Relaxed structures: MgRuRhSi

In MgRuRhSi, one Si atom in 8 was replaced by Ga, Ge or Sn. All runs used one cell of 32 atoms, in which the atoms and the lattice relaxed.

MgRuRhSi (F-43m), relaxed in r2SCAN+SOC:
{"group": "F-43m", "cell": {"a": 5.941}, "sites": [["Mg", "4a", 0, 0, 0], ["Rh", "4c", 0.25, 0.25, 0.25], ["Ru", "4d", 0.25, 0.25, 0.75], ["Si", "4b", 0, 0, 0.5]]}

MgRuRhSi (F-43m), relaxed in HSE06:
{"group": "F-43m", "cell": {"a": 5.921}, "sites": [["Mg", "4a", 0, 0, 0], ["Rh", "4c", 0.25, 0.25, 0.25], ["Ru", "4d", 0.25, 0.25, 0.75], ["Si", "4b", 0, 0, 0.5]]}

MgRuRhSi (F-43m), relaxed in HISS:
{"group": "F-43m", "cell": {"a": 5.896}, "sites": [["Mg", "4a", 0, 0, 0], ["Rh", "4c", 0.25, 0.25, 0.25], ["Ru", "4d", 0.25, 0.25, 0.75], ["Si", "4b", 0, 0, 0.5]]}

Ga substituting for Si in MgRuRhSi (F-43m), 1 in 8, relaxed in r2SCAN:
{"group": "F-43m", "cell": {"a": 11.914}, "sites": [["Ga", "4d", 0.25, 0.25, 0.75], ["Mg", "4a", 0, 0, 0], ["Mg", "4b", 0, 0, 0.5], ["Mg", "24g", 0.0013, 0.25, 0.75], ["Rh", "16e", 0.123, 0.123, 0.877], ["Rh", "16e", 0.1255, 0.1255, 0.3745], ["Ru", "16e", 0.1226, 0.1226, 0.6226], ["Ru", "16e", 0.1255, 0.1255, 0.1255], ["Si", "4c", 0.25, 0.25, 0.25], ["Si", "24f", 0, 0, 0.25]]}

Ga substituting for Si in MgRuRhSi (F-43m), 1 in 8, relaxed in PBEsol:
{"group": "F-43m", "cell": {"a": 11.889}, "sites": [["Ga", "4d", 0.25, 0.25, 0.75], ["Mg", "4a", 0, 0, 0], ["Mg", "4b", 0, 0, 0.5], ["Mg", "24g", 0.0014, 0.25, 0.75], ["Rh", "16e", 0.1231, 0.1231, 0.8769], ["Rh", "16e", 0.1255, 0.1255, 0.3745], ["Ru", "16e", 0.1226, 0.1226, 0.6226], ["Ru", "16e", 0.1255, 0.1255, 0.1255], ["Si", "4c", 0.25, 0.25, 0.25], ["Si", "24f", 0, 0, 0.25]]}

Ga substituting for Si in MgRuRhSi (F-43m), 1 in 8, relaxed in r2SCAN+SOC:
{"group": "F-43m", "cell": {"a": 11.915}, "sites": [["Ga", "4d", 0.25, 0.25, 0.75], ["Mg", "4a", 0, 0, 0], ["Mg", "4b", 0, 0, 0.5], ["Mg", "24g", 0.0013, 0.25, 0.75], ["Rh", "16e", 0.123, 0.123, 0.877], ["Rh", "16e", 0.1255, 0.1255, 0.3745], ["Ru", "16e", 0.1226, 0.1226, 0.6226], ["Ru", "16e", 0.1255, 0.1255, 0.1255], ["Si", "4c", 0.25, 0.25, 0.25], ["Si", "24f", 0, 0, 0.25]]}

Ga substituting for Si in MgRuRhSi (F-43m), 1 in 8, relaxed in HSE06:
{"group": "F-43m", "cell": {"a": 11.875}, "sites": [["Ga", "4d", 0.25, 0.25, 0.75], ["Mg", "4a", 0, 0, 0], ["Mg", "4b", 0, 0, 0.5], ["Mg", "24g", 0.0014, 0.25, 0.75], ["Rh", "16e", 0.1229, 0.1229, 0.8771], ["Rh", "16e", 0.1256, 0.1256, 0.3744], ["Ru", "16e", 0.1225, 0.1225, 0.6225], ["Ru", "16e", 0.1255, 0.1255, 0.1255], ["Si", "4c", 0.25, 0.25, 0.25], ["Si", "24f", 0, 0, 0.2501]]}

Ga substituting for Si in MgRuRhSi (F-43m), 1 in 8, relaxed in HISS:
{"group": "F-43m", "cell": {"a": 11.826}, "sites": [["Ga", "4d", 0.25, 0.25, 0.75], ["Mg", "4a", 0, 0, 0], ["Mg", "4b", 0, 0, 0.5], ["Mg", "24g", 0.0013, 0.25, 0.75], ["Rh", "16e", 0.1229, 0.1229, 0.8771], ["Rh", "16e", 0.1255, 0.1255, 0.3745], ["Ru", "16e", 0.1225, 0.1225, 0.6225], ["Ru", "16e", 0.1255, 0.1255, 0.1255], ["Si", "4c", 0.25, 0.25, 0.25], ["Si", "24f", 0, 0, 0.2501]]}

Ge substituting for Si in MgRuRhSi (F-43m), 1 in 8, relaxed in r2SCAN:
{"group": "F-43m", "cell": {"a": 11.907}, "sites": [["Ge", "4d", 0.25, 0.25, 0.75], ["Mg", "4a", 0, 0, 0], ["Mg", "4b", 0, 0, 0.5], ["Mg", "24g", 0.0002, 0.25, 0.25], ["Rh", "16e", 0.1238, 0.1238, 0.8762], ["Rh", "16e", 0.1251, 0.1251, 0.3749], ["Ru", "16e", 0.1239, 0.1239, 0.6239], ["Ru", "16e", 0.1251, 0.1251, 0.1251], ["Si", "4c", 0.25, 0.25, 0.25], ["Si", "24f", 0, 0, 0.2501]]}

Ge substituting for Si in MgRuRhSi (F-43m), 1 in 8, relaxed in PBEsol:
{"group": "F-43m", "cell": {"a": 11.882}, "sites": [["Ge", "4d", 0.25, 0.25, 0.75], ["Mg", "4a", 0, 0, 0], ["Mg", "4b", 0, 0, 0.5], ["Mg", "24g", 0.0001, 0.25, 0.25], ["Rh", "16e", 0.1238, 0.1238, 0.8762], ["Rh", "16e", 0.1251, 0.1251, 0.3749], ["Ru", "16e", 0.1239, 0.1239, 0.6239], ["Ru", "16e", 0.1251, 0.1251, 0.1251], ["Si", "4c", 0.25, 0.25, 0.25], ["Si", "24f", 0, 0, 0.25]]}

Ge substituting for Si in MgRuRhSi (F-43m), 1 in 8, relaxed in r2SCAN+SOC:
{"group": "F-43m", "cell": {"a": 11.907}, "sites": [["Ge", "4d", 0.25, 0.25, 0.75], ["Mg", "4a", 0, 0, 0], ["Mg", "4b", 0, 0, 0.5], ["Mg", "24g", 0.0002, 0.25, 0.25], ["Rh", "16e", 0.1238, 0.1238, 0.8762], ["Rh", "16e", 0.1251, 0.1251, 0.3749], ["Ru", "16e", 0.1239, 0.1239, 0.6239], ["Ru", "16e", 0.1251, 0.1251, 0.1251], ["Si", "4c", 0.25, 0.25, 0.25], ["Si", "24f", 0, 0, 0.2501]]}

Ge substituting for Si in MgRuRhSi (F-43m), 1 in 8, relaxed in HSE06:
{"group": "F-43m", "cell": {"a": 11.866}, "sites": [["Ge", "4d", 0.25, 0.25, 0.75], ["Mg", "4a", 0, 0, 0], ["Mg", "4b", 0, 0, 0.5], ["Mg", "24g", 0.0002, 0.25, 0.25], ["Rh", "16e", 0.1238, 0.1238, 0.8762], ["Rh", "16e", 0.1251, 0.1251, 0.3749], ["Ru", "16e", 0.1239, 0.1239, 0.6239], ["Ru", "16e", 0.1251, 0.1251, 0.1251], ["Si", "4c", 0.25, 0.25, 0.25], ["Si", "24f", 0, 0, 0.2501]]}

Ge substituting for Si in MgRuRhSi (F-43m), 1 in 8, relaxed in HISS:
{"group": "F-43m", "cell": {"a": 11.817}, "sites": [["Ge", "4d", 0.25, 0.25, 0.75], ["Mg", "4a", 0, 0, 0], ["Mg", "4b", 0, 0, 0.5], ["Mg", "24g", 0.0002, 0.25, 0.25], ["Rh", "16e", 0.1239, 0.1239, 0.8761], ["Rh", "16e", 0.1251, 0.1251, 0.3749], ["Ru", "16e", 0.1239, 0.1239, 0.6239], ["Ru", "16e", 0.1251, 0.1251, 0.1251], ["Si", "4c", 0.25, 0.25, 0.25], ["Si", "24f", 0, 0, 0.2501]]}

Sn substituting for Si in MgRuRhSi (F-43m), 1 in 8, relaxed in r2SCAN:
{"group": "F-43m", "cell": {"a": 11.972}, "sites": [["Mg", "4a", 0, 0, 0], ["Mg", "4b", 0, 0, 0.5], ["Mg", "24g", 0.0007, 0.25, 0.25], ["Rh", "16e", 0.1215, 0.1215, 0.8785], ["Rh", "16e", 0.1255, 0.1255, 0.3745], ["Ru", "16e", 0.1211, 0.1211, 0.6211], ["Ru", "16e", 0.1252, 0.1252, 0.1252], ["Si", "4c", 0.25, 0.25, 0.25], ["Si", "24f", 0, 0, 0.25], ["Sn", "4d", 0.25, 0.25, 0.75]]}

Sn substituting for Si in MgRuRhSi (F-43m), 1 in 8, relaxed in PBEsol:
{"group": "F-43m", "cell": {"a": 11.946}, "sites": [["Mg", "4a", 0, 0, 0], ["Mg", "4b", 0, 0, 0.5], ["Mg", "24g", 0.0004, 0.25, 0.25], ["Rh", "16e", 0.1215, 0.1215, 0.8785], ["Rh", "16e", 0.1255, 0.1255, 0.3745], ["Ru", "16e", 0.1211, 0.1211, 0.6211], ["Ru", "16e", 0.1252, 0.1252, 0.1252], ["Si", "4c", 0.25, 0.25, 0.25], ["Si", "24f", 0, 0, 0.25], ["Sn", "4d", 0.25, 0.25, 0.75]]}

Sn substituting for Si in MgRuRhSi (F-43m), 1 in 8, relaxed in r2SCAN+SOC:
{"group": "F-43m", "cell": {"a": 11.973}, "sites": [["Mg", "4a", 0, 0, 0], ["Mg", "4b", 0, 0, 0.5], ["Mg", "24g", 0.0007, 0.25, 0.25], ["Rh", "16e", 0.1215, 0.1215, 0.8785], ["Rh", "16e", 0.1255, 0.1255, 0.3745], ["Ru", "16e", 0.1211, 0.1211, 0.6211], ["Ru", "16e", 0.1252, 0.1252, 0.1252], ["Si", "4c", 0.25, 0.25, 0.25], ["Si", "24f", 0, 0, 0.25], ["Sn", "4d", 0.25, 0.25, 0.75]]}

Sn substituting for Si in MgRuRhSi (F-43m), 1 in 8, relaxed in HSE06:
{"group": "F-43m", "cell": {"a": 11.931}, "sites": [["Mg", "4a", 0, 0, 0], ["Mg", "4b", 0, 0, 0.5], ["Mg", "24g", 0.0007, 0.25, 0.25], ["Rh", "16e", 0.1216, 0.1216, 0.8784], ["Rh", "16e", 0.1254, 0.1254, 0.3746], ["Ru", "16e", 0.1212, 0.1212, 0.6212], ["Ru", "16e", 0.1252, 0.1252, 0.1252], ["Si", "4c", 0.25, 0.25, 0.25], ["Si", "24f", 0, 0, 0.2501], ["Sn", "4d", 0.25, 0.25, 0.75]]}

Sn substituting for Si in MgRuRhSi (F-43m), 1 in 8, relaxed in HISS:
{"group": "F-43m", "cell": {"a": 11.882}, "sites": [["Mg", "4a", 0, 0, 0], ["Mg", "4b", 0, 0, 0.5], ["Mg", "24g", 0.0008, 0.25, 0.25], ["Rh", "16e", 0.1216, 0.1216, 0.8784], ["Rh", "16e", 0.1254, 0.1254, 0.3746], ["Ru", "16e", 0.1213, 0.1213, 0.6213], ["Ru", "16e", 0.1252, 0.1252, 0.1252], ["Si", "4c", 0.25, 0.25, 0.25], ["Si", "24f", 0, 0, 0.2501], ["Sn", "4d", 0.25, 0.25, 0.75]]}
